Relaxed structures: Cd3Zn4O7

One point defect at a time was put into Cd3Zn4O7: O vacancy (site 4 of 7); Cd-on-Zn antisite (site 1 of 4). The perfect cell has 28 atoms. Its lattice was held, and the atoms relaxed.

Cd3Zn4O7 (Cm), relaxed in HSE06:
{"group": "Cm", "cell": {"a": 14.688, "b": 3.357, "c": 8.297, "beta": 111.58}, "sites": [["Cd", "2a", 0.1527, 0, 0.4284], ["Cd", "2a", 0.4197, 0, 0.3004], ["Cd", "2a", 0.4934, 0.5, 0.9897], ["O", "2a", 0.001, 0, 0.2551], ["O", "2a", 0.0806, 0.5, 0.9611], ["O", "2a", 0.1387, 0, 0.6833], ["O", "2a", 0.2358, 0.5, 0.3811], ["O", "2a", 0.2774, 0, 0.0881], ["O", "2a", 0.3397, 0.5, 0.8074], ["O", "2a", 0.4323, 0, 0.5722], ["Zn", "2a", 0.0747, 0.5, 0.7197], ["Zn", "2a", 0.2156, 0.5, 0.1292], ["Zn", "2a", 0.2767, 0, 0.8498], ["Zn", "2a", 0.3614, 0.5, 0.5845]]}

A neutral O vacancy (site 4 of 7) in Cd3Zn4O7 (Cm), 28-atom cell, relaxed in HSE06:
27
Lattice="0 -6.7135 0 7.3439 -1.6784 0.0195 -3.0719 -3.3567 7.7069" pbc="T T T"
Cd 0.046 -6.704 0.03
Cd 0.064 -3.363 0.084
O 6.025 -6.711 0.331
O 6.05 -3.356 0.39
Zn 2.858 -5.037 1.163
Zn 2.855 -1.677 1.165
O 1.778 -6.713 1.409
O 1.789 -3.357 1.459
Zn 5.394 -6.718 2.206
Zn 5.382 -3.351 2.273
O 4.331 -8.387 2.49
O 4.341 -5.038 2.481
Zn 0.839 -6.714 3.15
Zn 0.837 -3.356 3.215
O -0.246 -8.369 3.331
O -0.249 -5.056 3.307
Cd 3.187 -8.145 4.446
Cd 3.191 -5.282 4.432
O 2.093 -3.359 4.753
Cd -1.065 -8.382 5.38
Cd -1.015 -5.05 5.378
O 4.965 -8.379 5.739
O 4.989 -5.053 5.704
Zn 1.549 -10.065 6.668
Zn 1.495 -6.719 6.874
O 0.48 -8.381 6.979
O 0.496 -5.046 6.989

A neutral O vacancy (site 4 of 7) in Cd3Zn4O7 (Cm), 28-atom cell, relaxed in PBEsol:
27
Lattice="0 -6.6693 0 7.3218 -1.6673 0.0178 -3.0644 -3.3346 7.6734" pbc="T T T"
Cd 0.061 -6.659 0.05
Cd 0.072 -3.345 0.09
O 5.993 -6.669 0.335
O 6.023 -3.335 0.392
Zn 2.867 -5 1.152
Zn 2.86 -1.671 1.154
O 1.797 -6.668 1.412
O 1.798 -3.337 1.454
Zn 5.378 -6.678 2.207
Zn 5.363 -3.326 2.27
O 4.314 -8.331 2.494
O 4.331 -5.007 2.485
Zn 0.874 -6.669 3.163
Zn 0.83 -3.333 3.194
O -0.236 -8.309 3.303
O -0.239 -5.029 3.282
Cd 3.139 -8.072 4.425
Cd 3.152 -5.261 4.413
O 2.079 -3.337 4.73
Cd -1.076 -8.323 5.344
Cd -1.015 -5.015 5.348
O 4.918 -8.317 5.7
O 4.946 -5.02 5.672
Zn 1.543 -9.998 6.634
Zn 1.505 -6.677 6.809
O 0.474 -8.326 6.938
O 0.496 -5.015 6.952

A neutral O vacancy (site 4 of 7) in Cd3Zn4O7 (Cm), 28-atom cell, relaxed in r2SCAN:
27
Lattice="0 -6.6882 0 7.32 -1.672 0.0253 -3.0557 -3.3441 7.6967" pbc="T T T"
Cd 0.061 -6.678 0.051
Cd 0.075 -3.354 0.092
O 5.988 -6.687 0.34
O 6.018 -3.345 0.4
Zn 2.871 -5.016 1.163
Zn 2.864 -1.673 1.165
O 1.801 -6.687 1.418
O 1.806 -3.346 1.463
Zn 5.379 -6.696 2.216
Zn 5.365 -3.336 2.282
O 4.319 -8.356 2.504
O 4.335 -5.02 2.496
Zn 0.879 -6.688 3.169
Zn 0.834 -3.343 3.2
O -0.229 -8.331 3.304
O -0.233 -5.043 3.282
Cd 3.142 -8.097 4.447
Cd 3.151 -5.276 4.434
O 2.066 -3.347 4.752
Cd -1.064 -8.349 5.356
Cd -1.005 -5.027 5.357
O 4.929 -8.342 5.726
O 4.952 -5.034 5.697
Zn 1.545 -10.027 6.663
Zn 1.5 -6.696 6.854
O 0.479 -8.349 6.968
O 0.5 -5.029 6.981

A neutral O vacancy (site 4 of 7) in Cd3Zn4O7 (Cm), 28-atom cell, relaxed in r2SCAN+rVV10:
27
Lattice="0 -6.6642 0 7.2812 -1.666 0.0318 -3.0327 -3.3321 7.6776" pbc="T T T"
Cd 0.066 -6.655 0.064
Cd 0.077 -3.341 0.096
O 5.952 -6.663 0.351
O 5.977 -3.333 0.402
Zn 2.867 -4.995 1.157
Zn 2.86 -1.67 1.159
O 1.802 -6.663 1.422
O 1.803 -3.334 1.46
Zn 5.35 -6.673 2.224
Zn 5.332 -3.323 2.282
O 4.292 -8.325 2.517
O 4.31 -5.003 2.509
Zn 0.886 -6.664 3.172
Zn 0.832 -3.33 3.19
O -0.225 -8.3 3.29
O -0.227 -5.027 3.273
Cd 3.117 -8.065 4.448
Cd 3.129 -5.259 4.437
O 2.054 -3.335 4.744
Cd -1.054 -8.32 5.338
Cd -0.994 -5.008 5.345
O 4.9 -8.312 5.717
O 4.923 -5.015 5.695
Zn 1.542 -9.99 6.653
Zn 1.52 -6.672 6.79
O 0.483 -8.315 6.947
O 0.506 -5.015 6.961

A neutral Cd-on-Zn antisite (site 1 of 4) in Cd3Zn4O7 (Cm), 28-atom cell, relaxed in HSE06:
28
Lattice="0 -6.7135 0 7.3439 -1.6784 0.0195 -3.0719 -3.3567 7.7069" pbc="T T T"
Cd 0.121 -6.675 0.059
Cd 0.13 -3.398 0.101
O 6.045 -6.713 0.292
O 6.217 -3.359 0.442
Zn 2.805 -5.053 1.207
Zn 2.79 -1.659 1.198
O 1.75 -6.707 1.512
O 1.79 -3.362 1.541
Zn 5.391 -6.715 2.148
Zn 5.417 -3.356 2.216
O 4.354 -8.398 2.427
O 4.365 -5.03 2.424
Zn 0.72 -6.717 3.186
Zn 0.746 -3.354 3.231
O -0.336 -5.03 3.293
O -0.32 -8.397 3.354
Cd 3.336 -5.002 4.349
Cd 3.365 -8.422 4.381
O 2.044 -6.718 4.625
O 1.972 -3.352 4.791
Cd -1.011 -8.408 5.408
Cd -1.025 -5.022 5.367
O 4.983 -5.035 5.722
O 5.023 -8.394 5.761
Zn 1.489 -10.073 6.723
Cd 1.548 -6.707 6.733
O 0.365 -8.495 7.069
O 0.344 -4.929 7.051

A neutral Cd-on-Zn antisite (site 1 of 4) in Cd3Zn4O7 (Cm), 28-atom cell, relaxed in PBEsol:
28
Lattice="0 -6.6693 0 7.3218 -1.6673 0.0178 -3.0644 -3.3346 7.6734" pbc="T T T"
Cd 0.139 -6.625 0.059
Cd 0.147 -3.384 0.105
O 6.019 -6.671 0.289
O 6.208 -3.337 0.447
Zn 2.798 -5.017 1.209
Zn 2.781 -1.651 1.198
O 1.758 -6.663 1.517
O 1.797 -3.339 1.55
Zn 5.367 -6.673 2.135
Zn 5.393 -3.332 2.205
O 4.343 -8.342 2.413
O 4.358 -4.997 2.411
Zn 0.705 -6.671 3.166
Zn 0.734 -3.332 3.214
O -0.339 -4.996 3.257
O -0.321 -1.672 3.322
Cd 3.317 -4.963 4.326
Cd 3.346 -8.373 4.361
O 2.02 -6.674 4.597
O 1.937 -3.33 4.777
Cd -1.012 -4.991 5.332
Cd -0.994 -8.35 5.378
O 5.003 -8.339 5.731
O 4.966 -5.002 5.688
Zn 1.483 -10.008 6.696
Cd 1.553 -6.66 6.704
O 0.36 -8.442 7.05
O 0.333 -4.893 7.028

A neutral Cd-on-Zn antisite (site 1 of 4) in Cd3Zn4O7 (Cm), 28-atom cell, relaxed in r2SCAN:
28
Lattice="0 -6.6882 0 7.32 -1.672 0.0253 -3.0557 -3.3441 7.6967" pbc="T T T"
Cd 0.15 -6.644 0.057
Cd 0.155 -3.394 0.105
O 6.018 -6.691 0.291
O 6.213 -3.346 0.458
Zn 2.805 -5.033 1.222
Zn 2.786 -1.654 1.21
O 1.766 -6.681 1.529
O 1.807 -3.349 1.56
Zn 5.368 -6.692 2.141
Zn 5.396 -3.342 2.218
O 4.346 -8.366 2.43
O 4.363 -5.012 2.426
Zn 0.706 -6.691 3.173
Zn 0.737 -3.341 3.22
O -0.333 -5.009 3.255
O -0.315 -1.678 3.326
Cd 3.31 -4.979 4.345
Cd 3.34 -8.395 4.383
O 2.005 -6.693 4.622
O 1.925 -3.339 4.799
Cd -0.999 -5.004 5.34
Cd -0.98 -8.375 5.389
O 4.969 -5.016 5.706
O 5.009 -8.362 5.75
Zn 1.484 -10.037 6.727
Cd 1.558 -6.678 6.743
O 0.361 -8.467 7.08
O 0.332 -4.905 7.057

A neutral Cd-on-Zn antisite (site 1 of 4) in Cd3Zn4O7 (Cm), 28-atom cell, relaxed in r2SCAN+rVV10:
28
Lattice="0 -6.6642 0 7.2812 -1.666 0.0318 -3.0327 -3.3321 7.6776" pbc="T T T"
Cd 0.165 -6.619 0.052
Cd 0.166 -3.386 0.104
O 5.989 -6.67 0.293
O 6.191 -3.333 0.467
Zn 2.794 -5.014 1.226
Zn 2.772 -1.649 1.213
O 1.763 -6.657 1.532
O 1.803 -3.337 1.563
Zn 5.338 -6.669 2.137
Zn 5.366 -3.329 2.218
O 4.324 -8.336 2.433
O 4.343 -4.995 2.429
Zn 0.699 -6.666 3.164
O -0.33 -4.991 3.238
Zn 0.731 -3.329 3.211
O -0.312 -1.672 3.314
Cd 3.289 -4.96 4.34
Cd 3.319 -8.365 4.379
O 1.984 -6.668 4.619
O 1.904 -3.328 4.793
Cd -0.981 -4.987 5.319
Cd -0.96 -8.343 5.374
O 4.986 -8.332 5.738
O 4.949 -4.998 5.69
Zn 1.481 -10.001 6.718
Cd 1.564 -6.652 6.739
O 0.329 -4.888 7.044
O 0.363 -8.434 7.068
